Computed properties of Ag3Zn6GaB2O12 (I222)

This crystal was derived from AgZn2BO4 (I-42m) by replacing 33.3% of the B by Ga in an ordered pattern.

VASP relaxed the cell in r2SCAN, with PBE PAW potentials (B, O, Zn, Ga_d, Ag), a 520 eV cutoff, Gaussian smearing of 0.02 eV. That geometry also served for the hybrid HSE06 (VASP). A copy was also relaxed with PBEsol (VASP).

Computing times, on virtual CPUs of a shared AMD EPYC server
Method | k-points | One run
r2SCAN (VASP) | 4×4×4 | 4.1 min on 8 CPUs
PBEsol (VASP) | 4×4×4 | 2.4 min on 4 CPUs
Hartree-Fock (VASP) | 2×2×2 | 6.2 min on 16 CPUs
HSE06 (VASP) | 2×2×2 | 4.9 min on 16 CPUs
One run is the wall time to compute the 24-atom cell from scratch, at fixed geometry with those k-points, plus any analysis of its bands, orbitals and charges, which differs between methods.

{"space_group": "I222 (No. 23)", "abc_angstrom": [4.79, 7.824, 14.268], "angles": [90, 90, 90], "sites": [["Ga", "2d", 0, 0.5, 0], ["B", "4j", 0.5, 0, 0.1724], ["O", "8k", 0.2903, 0.1527, 0.4312], ["O", "8k", 0.3144, 0.1074, 0.1121], ["O", "8k", 0.1707, 0.3841, 0.2677], ["Zn", "8k", 0.0047, 0.7675, 0.1726], ["Zn", "4h", 0.5, 0.2174, 0], ["Ag", "2a", 0, 0, 0], ["Ag", "4i", 0, 0, 0.3344]]}

Method | Band gap (eV) | Formation energy (eV/atom) | Volume per atom (Å³) | Harmonic-mean electron mass (m_e)
r2SCAN | 0.71 | −1.589 | 11.14 | 0.259
HSE06 | 1.91 | n/a | n/a | n/a
PBEsol | 0.21 | −1.450 | 11.06 | n/a

In r2SCAN the gap is direct in this ordered cell; the valence edge is mainly O p and Ag d; the conduction edge is mainly O s, Zn s and Ag s. Hartree-Fock typically makes a semiconductor's gap 5.9 eV too wide. Hartree-Fock in the program VASP disagrees on the band gap, giving 10.54 eV.

At 0 K, the machine-learned potential MACE-MPA-0 finds no imaginary vibration in a supercell of 48 atoms. Its r2SCAN energy of mixing from AgZn2BO4 and AgZn2GaO4 in the I-42m structure is +9 meV/atom.